Monoclinic Ta10CoCu from first principles

This crystal was modelled from V5Rh (Cmmm) by replacing Rh by Cu, then replacing V by Ta, then replacing 50% of the Cu by Co in an ordered pattern.

The geometry is from r2SCAN (our DFT code, 500 eV cutoff) under symmetry constraints. Values from the hybrid HSE06 (our DFT code) and PBEsol (our DFT code) follow a separate relaxation.

Computing times, on virtual CPUs of a shared AMD EPYC server
Method | k-points | One run
r2SCAN (our DFT code) | 6×5×5 | 1.8 min on 2 CPUs
PBEsol (our DFT code) | 6×5×5 | 2 min on 1 CPU
MS-PBEl (VASP) | 6×5×5 | not given
r2SCAN (our DFT code, second run) | 6×5×5 | 1.8 min on 6 CPUs
HSE06 (our DFT code) | 6×5×5 | 99 s on 12 CPUs
PBEsol+DMFT (w2dynamics) | 8×6×6 | not given
One run is the wall time to compute the 12-atom cell from scratch, at fixed geometry with those k-points, plus any analysis of its bands, orbitals and charges, which differs between methods. DMFT's k-points and times are for primitive cells, which can have fewer atoms, and one run covers its bands and all the iterations of its loop.

r2SCAN tends to overstate a metal's moments. HSE06 tends to make a metal's bands too wide and its moments too large, so a GGA is often nearer to measurement. The density of states is a broadened average over interpolated bands, and can be 20% or more from the value at the Fermi level itself. Bulk Ta10CoCu was computed with parallel spins. At its relaxed geometry under PBEsol, the lower of two antiparallel starts ends within 15 meV per magnetic atom, so the true order is left open. That test may not hold for r2SCAN, which finds much larger moments.

The crystal is monoclinic (C2/m). Its primitive cell in extended XYZ format, in Å:
12
Lattice="2.2461 -5.0408 0 4.4941 0.001 4.4953 -4.4941 -0.001 4.4953" pbc="T T T"
Ta 0 0 0
Ta 0 0 4.495
Ta -2.248 -1.634 4.517
Ta 2.246 -1.633 4.474
Ta 0 -3.408 4.517
Ta 4.494 -3.407 4.474
Ta 2.273 -3.449 2.248
Ta 2.219 -3.421 6.743
Ta -0.027 -1.591 6.743
Ta 0.028 -1.62 2.248
Co 2.247 0.001 2.248
Cu -2.247 -0.001 2.248

Property | r2SCAN | HSE06 | PBEsol
Formation energy (eV/atom) | 0.056 | 0.034 | 0.052
Spin moment per atom (μB) | 0.08 | 0.08 | 0.05
Volume per atom (Å³) | 16.97 | 17.11 | 16.59
Bulk modulus (GPa) | n/a | n/a | 209
Density of states within 0.4 eV of E_F (states/eV per atom) | 0.68 | 0.53 | 0.78

It has no band gap in r2SCAN, and the states at the Fermi level are mainly Ta d. It has none in HSE06 either. Dynamical mean-field theory (PBEsol+DMFT in w2dynamics; U = 7.3 eV and J = 0.88 eV on Co d; U = 9.4 eV and J = 0.98 eV on Cu d) describes the paramagnet at 600 K. Such results depend on U and J. The paramagnet is a Fermi liquid. It has a mass enhancement of 1.2 and no large unscreened d moment.

At 0 K, r2SCAN finds no imaginary vibration at the zone centre. In r2SCAN it is unstable against its elements.